Computed properties of Co3Ni2Ag (P-3m1)

This crystal was built from Co3Ni2Cu (P-3m1; itself made from Ni by substitution) by replacing Cu by Ag.

We optimised the atoms and lattice with plane-wave PBE in Quantum ESPRESSO, keeping the symmetry. We then ran rSCAN (GPAW) on the result. For comparison we relaxed it with the machine-learned potential SevenNet-l3i5 and rev-vdW-DF2 (VASP).

Computing times, on virtual CPUs of a shared server
Method | k-points | One run
PBE (Quantum ESPRESSO) | 17×17×3 | 6 min on 8 CPUs
rev-vdW-DF2 (VASP) | 17×17×3 | not given
rSCAN (GPAW) | 17×17×3 | not given
SevenNet-l3i5 | n/a | under 1 s on 1 CPU
One run is the wall time to compute the 6-atom cell from scratch, at fixed geometry with those k-points, plus any analysis of its bands, orbitals and charges, which differs between methods.

The density of states is a broadened average over interpolated bands, and can be 20% or more from the value at the Fermi level itself. The spins were started parallel, and another order may lie lower.

The crystal is trigonal (P-3m1). Its primitive cell in extended XYZ format, in Å:
6
Lattice="2.5821 0 0 -1.291 2.2361 0 0 0 12.5828" pbc="T T T"
Co 0 1.491 8.276
Co 0 0 6.291
Co 1.291 0.745 4.306
Ni 0 1.491 2.338
Ni 1.291 0.745 10.245
Ag 0 0 0

Formation energy (eV/atom): PBE gives 0.155, SevenNet-l3i5 gives 0.126, rev-vdW-DF2 gives 0.154
Spin moment per atom (μB): PBE gives 1.07, rSCAN gives 1.17, rev-vdW-DF2 gives 1.01
Volume per atom (Å³): PBE gives 12.11, SevenNet-l3i5 gives 12.01, rev-vdW-DF2 gives 11.79
Bulk modulus (GPa): SevenNet-l3i5 gives 181
Density of states at E_F (states/eV per atom): PBE gives 1.16, rSCAN gives 0.98, rev-vdW-DF2 gives 1.18

It has no band gap in PBE, and the states at the Fermi level are mainly Co d and Ni d.

At 0 K, SevenNet-l3i5 finds no imaginary vibration at the zone centre. In PBE it is unstable against its elements.